Relaxed structures: Al2AsSb

A uniaxial stress strained Al2AsSb along [0001]. Positive strain is tensile. Indices refer to the conventional cell of the ordered crystal (R3m). The atoms and the rest of the lattice relaxed, so that the only stress is the imposed one.

Al2AsSb (R3m), +1% uniaxial strain along [0001], relaxed in r2SCAN (VASP):
{"group": "R3m", "cell": {"a": 4.184, "c": 20.802}, "sites": [["Al", "3a", 0, 0, 0.5059], ["Al", "3a", 0, 0, 0.995], ["As", "3a", 0, 0, 0.625], ["Sb", "3a", 0, 0, 0.124]]}

Al2AsSb (R3m), +1% uniaxial strain along [0001], relaxed in PBEsol (Quantum ESPRESSO):
{"group": "R3m", "cell": {"a": 4.174, "c": 20.743}, "sites": [["Al", "3a", 0, 0, 0.0048], ["Al", "3a", 0, 0, 0.4942], ["As", "3a", 0, 0, 0.3749], ["Sb", "3a", 0, 0, 0.8761]]}

Al2AsSb (R3m), +2% uniaxial strain along [0001], relaxed in r2SCAN (VASP):
{"group": "R3m", "cell": {"a": 4.176, "c": 21.008}, "sites": [["Al", "3a", 0, 0, 0.0047], ["Al", "3a", 0, 0, 0.4938], ["As", "3a", 0, 0, 0.3753], ["Sb", "3a", 0, 0, 0.8762]]}

Al2AsSb (R3m), +2% uniaxial strain along [0001], relaxed in PBEsol (Quantum ESPRESSO):
{"group": "R3m", "cell": {"a": 4.165, "c": 20.949}, "sites": [["Al", "3a", 0, 0, 0.0045], ["Al", "3a", 0, 0, 0.494], ["As", "3a", 0, 0, 0.3752], ["Sb", "3a", 0, 0, 0.8763]]}

Al2AsSb (R3m), +3% uniaxial strain along [0001], relaxed in r2SCAN (VASP):
{"group": "R3m", "cell": {"a": 4.168, "c": 21.213}, "sites": [["Al", "3a", 0, 0, 0.0045], ["Al", "3a", 0, 0, 0.4936], ["As", "3a", 0, 0, 0.3755], ["Sb", "3a", 0, 0, 0.8764]]}

Al2AsSb (R3m), +3% uniaxial strain along [0001], relaxed in PBEsol (Quantum ESPRESSO):
{"group": "R3m", "cell": {"a": 4.157, "c": 21.154}, "sites": [["Al", "3a", 0, 0, 0.0043], ["Al", "3a", 0, 0, 0.4938], ["As", "3a", 0, 0, 0.3755], ["Sb", "3a", 0, 0, 0.8765]]}

Al2AsSb (R3m), +3% uniaxial strain along [0001], other dimensions held, relaxed in r2SCAN (VASP):
{"group": "R3m", "cell": {"a": 4.192, "c": 21.213}, "sites": [["Al", "3a", 0, 0, 0.5062], ["Al", "3a", 0, 0, 0.9954], ["As", "3a", 0, 0, 0.6245], ["Sb", "3a", 0, 0, 0.1238]]}

Al2AsSb (R3m), +3% uniaxial strain along [0001], other dimensions held, relaxed in PBEsol (Quantum ESPRESSO):
{"group": "R3m", "cell": {"a": 4.183, "c": 21.154}, "sites": [["Al", "3a", 0, 0, 0.0044], ["Al", "3a", 0, 0, 0.494], ["As", "3a", 0, 0, 0.3754], ["Sb", "3a", 0, 0, 0.8762]]}
